Hf2PtGa2 (C2/m)

The starting structure is a calculated one from the Alexandria database (agm005943859).

Structure relaxed by r2SCAN in our DFT code. Also run on that structure: the hybrid HSE06 (our DFT code) and the hybrid HISS+SOC (our DFT code). Relaxed separately: PBEsol (our DFT code).

Computing times, on virtual CPUs of a shared Intel Xeon server
Method | k-points | One run
r2SCAN (our DFT code) | 8×8×4 | 2.3 min on 2 CPUs
r2SCAN (VASP) | 8×8×4 | not given
PBEsol (our DFT code) | 8×8×4 | 2.6 min on 1 CPU
r2SCAN+SOC (our DFT code) | 8×8×4 | 1.8 min on 6 CPUs
HSE06 (our DFT code) | 8×8×4 | 2.1 min on 12 CPUs
HISS+SOC (our DFT code) | 8×8×4 | 9 min on 16 CPUs
One run is the wall time to compute the 10-atom cell from scratch, at fixed geometry with those k-points, plus any analysis of its bands, orbitals and charges, which differs between methods.

HSE06 tends to make a metal's bands too wide and its moments too large, so a GGA is often nearer to measurement. HISS+SOC tends to make a metal's bands too wide and its moments too large, so a GGA is often nearer to measurement. HISS is a doubly range-separated hybrid on PBE, with exact exchange only at middle range. The density of states is a broadened average over interpolated bands, and can be 20% or more from the value at the Fermi level itself.

Monoclinic, C2/m (No. 12), with a = 10.035 Å, b = 4.092 Å, c = 9.644 Å, β = 115.6°
Ga 4i (0.6383, 0, 0.053), 4i (0.5410, 0, 0.391)
Hf 4i (0.0036, 0, 0.180), 4i (0.1802, 0, 0.610)
Pt 4i (0.2837, 0, 0.172)

Property | Method and value
Formation energy (eV/atom) | r2SCAN gives −0.786, PBEsol gives −0.743
Volume per atom (Å³) | r2SCAN gives 17.85, PBEsol gives 17.55
Bulk modulus (GPa) | PBEsol gives 150
Density of states at E_F (states/eV per atom) | r2SCAN gives 0.64, HSE06 gives 0.56, PBEsol gives 0.66, HISS+SOC gives 0.53
Shear modulus (GPa) | PBEsol gives 59
Debye temperature from elasticity (K) | PBEsol gives 274
Highest phonon at Γ (cm⁻¹) | PBEsol gives 248

It has no band gap in r2SCAN. It has none in HSE06 or HISS+SOC either. The machine-learned potential SevenNet-l3i5 disagrees on the shear modulus, giving 25 GPa.

At 0 K, PBEsol finds no imaginary vibration at the zone centre.